Relaxed structures: CoBr2

Sheets with different numbers of (0001) layers were taken from layered CoBr2, stacked as in the bulk. Each sheet stands free in vacuum, and its atoms and in-plane lattice relaxed.

CoBr2 (P-3m1), spin-polarized, relaxed in r2SCAN+rVV10:
{"group": "P-3m1", "cell": {"a": 3.72, "c": 6.087}, "sites": [["Br", "2d", "1/3", "2/3", 0.2343], ["Co", "1a", 0, 0, 0]]}

A sheet of CoBr2 (P-3m1), 1 layer, spin-polarized, relaxed in r2SCAN+rVV10:
3
Lattice="3.7193 0 0 -1.8596 3.221 0 0 0 15.8875" pbc="T T F"
Br 1.86 1.074 6.515
Co 0 0 7.944
Br 0 2.147 9.372

A sheet of CoBr2 (P-3m1), 1 layer, spin-polarized, relaxed in rVV10:
3
Lattice="3.7599 0 0 -1.88 3.2562 0 0 0 15.8875" pbc="T T F"
Br 1.88 1.085 6.494
Co 0 0 7.944
Br 0 2.171 9.394

A sheet of CoBr2 (P-3m1), 2 layers, spin-polarized, relaxed in r2SCAN+rVV10:
6
Lattice="3.7186 0 0 -1.8593 3.2204 0 0 0 21.908" pbc="T T F"
Br 1.859 1.073 6.47
Co 0 0 7.9
Br 0 2.147 9.327
Br 1.859 1.073 12.581
Co 0 0 14.008
Br 0 2.147 15.438

A sheet of CoBr2 (P-3m1), 2 layers, spin-polarized, relaxed in rVV10:
6
Lattice="3.7622 0 0 -1.8811 3.2581 0 0 0 21.908" pbc="T T F"
Br 1.881 1.086 6.482
Co 0 0 7.931
Br 0 2.172 9.377
Br 1.881 1.086 12.531
Co 0 0 13.977
Br 0 2.172 15.426

A sheet of CoBr2 (P-3m1), 4 layers, spin-polarized, relaxed in r2SCAN+rVV10:
12
Lattice="3.7194 0 0 -1.8597 3.2211 0 0 0 33.9489" pbc="T T F"
Br 1.86 1.074 6.418
Co 0 0 7.847
Br 0 2.147 9.273
Br 1.86 1.074 12.509
Co 0 0 13.935
Br 0 2.147 15.361
Br 1.86 1.074 18.587
Co 0 0 20.014
Br 0 2.147 21.44
Br 1.86 1.074 24.676
Co 0 0 26.102
Br 0 2.147 27.53

A sheet of CoBr2 (P-3m1), 4 layers, spin-polarized, relaxed in rVV10:
12
Lattice="3.7637 0 0 -1.8819 3.2595 0 0 0 33.9489" pbc="T T F"
Br 1.882 1.086 6.477
Co 0 0 7.926
Br 0 2.173 9.371
Br 1.882 1.086 12.516
Co 0 0 13.961
Br 0 2.173 15.405
Br 1.882 1.086 18.544
Co 0 0 19.988
Br 0 2.173 21.433
Br 1.882 1.086 24.578
Co 0 0 26.023
Br 0 2.173 27.472
